Computed properties of Al4Sn2TeS (I-4)

This crystal was built from Ga2SnTe (I-42d) by replacing 50% of the Te by S in an ordered pattern, then replacing Ga by Al.

Structure relaxed by r2SCAN in our DFT code. Relaxed separately: the hybrid HSE06 (our DFT code), PBEsol (our DFT code) and the machine-learned potential PET-MAD-S 1.6.

Computing times, on virtual CPUs of a shared AMD EPYC server
Method | k-points | One run
r2SCAN (our DFT code) | 5×5×5 | 54 s on 1 CPU
PBEsol (our DFT code) | 5×5×5 | 30 s on 1 CPU
mBJ (VASP) | 5×5×5 | not given
OFR2 (VASP) | 5×5×5 | not given
MN15 (VASP) | 3×3×3 | not given
HSE06 (our DFT code) | 3×3×3 | 64 s on 1 CPU
PET-MAD-S 1.6 | n/a | under 1 s on 1 CPU
One run is the wall time to compute the 8-atom cell from scratch, at fixed geometry with those k-points, plus any analysis of its bands, orbitals and charges, which differs between methods. Semilocal runs correct the energies, forces and stresses of HSE06 (our DFT code) for a coarse k-mesh, and a single run's time leaves them out.

Spin-orbit coupling is left out of the properties listed below, though the crystal holds Te. The formation energy's elemental references include the S8 molecule. The HSE06 k-mesh is coarse, which can put its gap about 0.1 eV off.

{"space_group": "I-4 (No. 82)", "abc_angstrom": [6.017, 6.017, 12.138], "angles": [90, 90, 90], "sites": [["Al", "8g", 0.2717, 0.2447, 0.3671], ["Sn", "2c", 0, 0.5, 0.25], ["Sn", "2a", 0, 0, 0], ["S", "2d", 0.5, 0, 0.25], ["Te", "2b", 0, 0, 0.5]]}

At 0 K, r2SCAN finds no imaginary vibration at the zone centre.

Property | r2SCAN | HSE06 | PBEsol | PET-MAD-S 1.6
Band gap (eV) | 1.16 | 1.39 | 0.74 | n/a
Formation energy (eV/atom) | −0.246 | −0.246 | −0.154 | −0.220
Volume per atom (Å³) | 27.47 | 27.42 | 27.16 | 27.33
Bulk modulus (GPa) | n/a | n/a | 50 | 48
Harmonic-mean electron mass (m_e) | n/a | 0.165 | 0.124 | n/a
Shear modulus (GPa) | n/a | n/a | 24 | 27
Debye temperature from elasticity (K) | n/a | n/a | 277 | 290
Highest TO phonon at Γ (cm⁻¹) | 344 | n/a | 335 | 339

MN15 typically makes a semiconductor's gap 1.1 eV too wide. The hybrid MN15 in the program VASP disagrees on the band gap, giving 2.54 eV.